Relaxed structures: CdO

Films of CdO with (110) faces were cut to different thicknesses. Each has the bulk's composition, and bare surfaces. The in-plane lattice was held at the bulk's, and all atoms relaxed.

The (110) surface of CdO (F-43m), 3.5 Å film, relaxed in LDA (VASP):
4
Lattice="5.0146 0 0 0 3.5458 0 0 0 14.7729" pbc="T T F"
O 1.405 0 6.443
Cd 2.356 1.773 6.909
Cd 4.863 0 7.864
O 3.913 1.773 8.33

The (110) surface of CdO (F-43m), 7.1 Å film, relaxed in LDA (VASP):
8
Lattice="5.0146 0 0 0 3.5458 0 0 0 18.3188" pbc="T T F"
O 1.329 0 6.459
Cd 2.332 1.773 6.78
Cd 0.036 0 8.184
O 3.825 1.773 8.322
O 1.317 0 9.996
Cd 2.544 1.773 10.135
Cd 4.84 0 11.539
O 3.836 1.773 11.86

The (110) surface of CdO (F-43m), 10.6 Å film, relaxed in LDA (VASP):
12
Lattice="5.0146 0 0 0 3.5458 0 0 0 21.8647" pbc="T T F"
O 1.3 0 6.466
Cd 2.305 1.773 6.761
Cd 0.025 0 8.215
O 3.808 1.773 8.296
O 1.296 0 10.01
Cd 2.549 1.773 10.091
Cd 0.041 0 11.774
O 3.803 1.773 11.855
O 1.301 0 13.569
Cd 2.533 1.773 13.65
Cd 4.812 0 15.104
O 3.807 1.773 15.399

The (110) surface of CdO (F-43m), 14.2 Å film, relaxed in LDA (VASP):
16
Lattice="5.0146 0 0 0 3.5458 0 0 0 25.4106" pbc="T T F"
O 1.284 0 6.464
Cd 2.291 1.773 6.754
Cd 0.015 0 8.218
O 3.796 1.773 8.286
O 1.281 0 10.014
Cd 2.535 1.773 10.079
Cd 0.042 0 11.798
O 3.801 1.773 11.834
O 1.293 0 13.577
Cd 2.55 1.773 13.613
Cd 0.027 0 15.332
O 3.788 1.773 15.397
O 1.288 0 17.124
Cd 2.522 1.773 17.192
Cd 4.798 0 18.657
O 3.791 1.773 18.946
